Relaxed structures: Ge2SeCTe5

In Ge2SeCTe5, every Ge atom was replaced by Si, Sn or Pb. Each began in the structure of Ge2SeCTe5, and the atoms and the lattice relaxed within its symmetry.

Ge2SeCTe5 (P3m1), unstable to distortion according to a learned potential, relaxed in rVV10:
{"group": "P3m1", "cell": {"a": 4.065, "c": 16.968}, "sites": [["C", "1a", 0, 0, 0.8522], ["Ge", "1b", "1/3", "2/3", 0.6346], ["Ge", "1c", "2/3", "1/3", 0.3971], ["Se", "1a", 0, 0, 0.1641], ["Te", "1a", 0, 0, 0.4903], ["Te", "1b", "1/3", "2/3", 0.272], ["Te", "1b", "1/3", "2/3", 0.9059], ["Te", "1c", "2/3", "1/3", 0.0595], ["Te", "1c", "2/3", "1/3", 0.7244]]}

Si2SeCTe5 (P3m1), unstable to distortion according to a learned potential, relaxed in rVV10:
{"group": "P3m1", "cell": {"a": 4.005, "c": 16.961}, "sites": [["C", "1a", 0, 0, 0.8002], ["Se", "1a", 0, 0, 0.1436], ["Si", "1b", "1/3", "2/3", 0.6185], ["Si", "1c", "2/3", "1/3", 0.3925], ["Te", "1a", 0, 0, 0.5323], ["Te", "1b", "1/3", "2/3", 0.307], ["Te", "1b", "1/3", "2/3", 0.9235], ["Te", "1c", "2/3", "1/3", 0.0398], ["Te", "1c", "2/3", "1/3", 0.7426]]}

Sn2SeCTe5 (P3m1), unstable to distortion according to a learned potential, relaxed in rVV10:
{"group": "P3m1", "cell": {"a": 4.182, "c": 17.486}, "sites": [["C", "1a", 0, 0, 0.818], ["Se", "1a", 0, 0, 0.135], ["Sn", "1b", "1/3", "2/3", 0.6282], ["Sn", "1c", "2/3", "1/3", 0.3776], ["Te", "1a", 0, 0, 0.5282], ["Te", "1b", "1/3", "2/3", 0.2795], ["Te", "1b", "1/3", "2/3", 0.9294], ["Te", "1c", "2/3", "1/3", 0.0385], ["Te", "1c", "2/3", "1/3", 0.7656]]}

Pb2SeCTe5 (P3m1), unstable to distortion according to a learned potential, relaxed in rVV10:
{"group": "P3m1", "cell": {"a": 4.23, "c": 17.562}, "sites": [["C", "1a", 0, 0, 0.8238], ["Pb", "1b", "1/3", "2/3", 0.6279], ["Pb", "1c", "2/3", "1/3", 0.3746], ["Se", "1a", 0, 0, 0.1353], ["Te", "1a", 0, 0, 0.5233], ["Te", "1b", "1/3", "2/3", 0.2707], ["Te", "1b", "1/3", "2/3", 0.9316], ["Te", "1c", "2/3", "1/3", 0.04], ["Te", "1c", "2/3", "1/3", 0.7727]]}

Pb2SeCTe5 (P3m1), held on the lattice of Ge2SeCTe5, relaxed in rVV10:
{"group": "P3m1", "cell": {"a": 4.065, "c": 16.965}, "sites": [["C", "1a", 0, 0, 0.8241], ["Pb", "1b", "1/3", "2/3", 0.6313], ["Pb", "1c", "2/3", "1/3", 0.3792], ["Se", "1a", 0, 0, 0.1406], ["Te", "1a", 0, 0, 0.5201], ["Te", "1b", "1/3", "2/3", 0.2679], ["Te", "1b", "1/3", "2/3", 0.9264], ["Te", "1c", "2/3", "1/3", 0.0396], ["Te", "1c", "2/3", "1/3", 0.7708]]}
